Crystal record: LaAuPd2 (R3m)

This crystal was derived from LaAuCu2 (R3m) by replacing Cu by Pd.

Our DFT code relaxed the cell in r2SCAN, with our DFT code's soft PAW datasets, plane waves to 500 eV, Gaussian smearing of 0.1 eV. That geometry also served for RPA@r2SCAN (VASP). A copy was also relaxed with the hybrid HSE06 (our DFT code) and PBEsol (our DFT code).

Computing times, on virtual CPUs of a shared AMD EPYC server
Method | k-points | One run
r2SCAN (our DFT code) | 10×10×10 | 90 s on 1 CPU
r2SCAN (VASP) | 10×10×10 | not given
PBEsol (our DFT code) | 10×10×10 | 31 s on 1 CPU
revTPSS (VASP) | 10×10×10 | not given
OFR2 (VASP) | 10×10×10 | not given
HSE06 (our DFT code) | 8×8×8 | 2.2 min on 8 CPUs
RPA@r2SCAN (VASP) | n/a | not given
PBEsol+DMFT (w2dynamics) | 10×10×10 | not given
One run is the wall time to compute the 4-atom cell from scratch, at fixed geometry with those k-points, plus any analysis of its bands, orbitals and charges, which differs between methods. The RPA's time for a cell covers about twenty starts of its program, on the primitive cell and several k-meshes, which count as one run. DMFT's k-points and times are for primitive cells, which can have fewer atoms, and one run covers its bands and all the iterations of its loop.

The RPA's numerical error is about 5 meV per atom in a crystal with a clear gap and 15 in one without, or at times three times that, so it doesn't resolve smaller differences. The Fermi velocity is from interpolated bands, which at times puts it 10 to 20% too low. HSE06 tends to make a metal's bands too wide and its moments too large, so a GGA is often nearer to measurement. The density of states is a broadened average over interpolated bands, and can be 20% or more from the value at the Fermi level itself.

The crystal is trigonal (R3m). Its primitive cell in extended XYZ format, in Å:
4
Lattice="2.2904 3.967 0 -2.2904 3.967 0 0 -2.6447 4.7471" pbc="T T T"
Pd 0 5.289 1.75
Pd 0 2.645 2.121
La 0 5.289 4.708
Au 0 0 2.985

Formation energy (eV/atom): r2SCAN gives −0.687, HSE06 gives −0.752, PBEsol gives −0.599, RPA@r2SCAN gives −0.610
Volume per atom (Å³): r2SCAN gives 21.57, HSE06 gives 21.60, PBEsol gives 20.87
Bulk modulus (GPa): PBEsol gives 94
Density of states at E_F (states/eV per atom): r2SCAN gives 0.50, HSE06 gives 0.38, PBEsol gives 0.51
Shear modulus (GPa): PBEsol gives 22
Debye temperature from elasticity (K): PBEsol gives 174
Highest phonon at Γ (cm⁻¹): r2SCAN gives 189, HSE06 gives 181, PBEsol gives 198
Mean Fermi velocity (10⁵ m/s): r2SCAN gives 4.7, HSE06 gives 6.4, PBEsol gives 4.7

It has no band gap in r2SCAN. It has none in HSE06 either. Dynamical mean-field theory (PBEsol+DMFT in w2dynamics; U = 5.1 eV and J = 0.7 eV on Pd d; no 4f states) describes the paramagnet at 600 K. Such results depend on U and J. The paramagnet is a Fermi liquid. It has a mass enhancement of 1.0 and no large unscreened d moment.

At 0 K, r2SCAN finds no imaginary vibration at the zone centre.